Relaxed structures: HfMoN2

In HfMoN2, every Mo atom was replaced by Cr, Zr or W. Each began in the structure of HfMoN2, and the atoms and the lattice relaxed within its symmetry.

HfCrN2 (P-3m1), spin-polarized, relaxed in r2SCAN (VASP):
{"group": "P-3m1", "cell": {"a": 3.058, "c": 5.232}, "sites": [["Cr", "1b", 0, 0, 0.5], ["Hf", "1a", 0, 0, 0], ["N", "2d", "1/3", "2/3", 0.7356]]}

HfZrN2 (P-3m1), relaxed in r2SCAN (VASP):
{"group": "P-3m1", "cell": {"a": 3.17, "c": 5.64}, "sites": [["Hf", "1a", 0, 0, 0], ["N", "2d", "1/3", "2/3", 0.7672], ["Zr", "1b", 0, 0, 0.5]]}

HfZrN2 (P-3m1), relaxed in PBEsol (GPAW):
{"group": "P-3m1", "cell": {"a": 3.144, "c": 5.635}, "sites": [["Hf", "1a", 0, 0, 0], ["N", "2d", "1/3", "2/3", 0.7604], ["Zr", "1b", 0, 0, 0.5]]}

HfWN2 (P-3m1), unstable to distortion according to a learned potential, relaxed in r2SCAN (VASP):
{"group": "P-3m1", "cell": {"a": 2.928, "c": 5.851}, "sites": [["Hf", "1a", 0, 0, 0], ["N", "2d", "1/3", "2/3", 0.7435], ["W", "1b", 0, 0, 0.5]]}

HfZrN2 (P-3m1), held on the lattice of HfMoN2, relaxed in r2SCAN (VASP) (doubtful):
{"group": "P-3m1", "cell": {"a": 2.959, "c": 5.752}, "sites": [["Hf", "1a", 0, 0, 0], ["N", "2d", "1/3", "2/3", 0.764], ["Zr", "1b", 0, 0, 0.5]]}

HfZrN2 (P-3m1), held on the lattice of HfMoN2, relaxed in PBEsol (GPAW):
{"group": "P-3m1", "cell": {"a": 2.928, "c": 5.767}, "sites": [["Hf", "1a", 0, 0, 0], ["N", "2d", "1/3", "2/3", 0.7567], ["Zr", "1b", 0, 0, 0.5]]}
